Relaxed structures: K

Films of K with (111) faces were cut to different thicknesses. Each has the bulk's composition, and bare surfaces. The in-plane lattice was held at the bulk's, and all atoms relaxed.

K (Im-3m), relaxed in PBEsol (Quantum ESPRESSO):
{"group": "Im-3m", "cell": {"a": 5.151}, "sites": [["K", "2a", 0, 0, 0]]}

The (111) surface of K (Im-3m), 7.5 Å film, relaxed in PBEsol (Quantum ESPRESSO):
5
Lattice="7.2849 0 0 -3.6424 6.3089 0 0 0 19.0154" pbc="T T F"
K 0 4.206 6.531
K 3.642 2.103 8.059
K 0 0 9.508
K 0 4.206 10.956
K 3.642 2.103 12.485

The (111) surface of K (Im-3m), 9.0 Å film, relaxed in PBEsol (Quantum ESPRESSO):
6
Lattice="7.2849 0 0 -3.6424 6.3089 0 0 0 20.5193" pbc="T T F"
K 0 4.206 6.716
K 3.642 2.103 8.1
K 0 0 9.334
K 0 4.206 11.185
K 3.642 2.103 12.419
K 0 0 13.803

The (111) surface of K (Im-3m), 10.5 Å film, relaxed in PBEsol (Quantum ESPRESSO):
7
Lattice="7.2849 0 0 -3.6424 6.3089 0 0 0 22.0232" pbc="T T F"
K 0 4.206 6.497
K 3.642 2.103 8.195
K 0 0 9.255
K 0 4.206 11.012
K 3.642 2.103 12.768
K 0 0 13.828
K 0 4.206 15.526

The (111) surface of K (Im-3m), 12.0 Å film, relaxed in PBEsol (Quantum ESPRESSO):
8
Lattice="7.2849 0 0 -3.6424 6.3089 0 0 0 23.527" pbc="T T F"
K 0 4.206 6.605
K 3.642 2.103 8.107
K 0 0 9.368
K 0 4.206 10.989
K 3.642 2.103 12.539
K 0 0 14.159
K 0 4.206 15.42
K 3.642 2.103 16.922
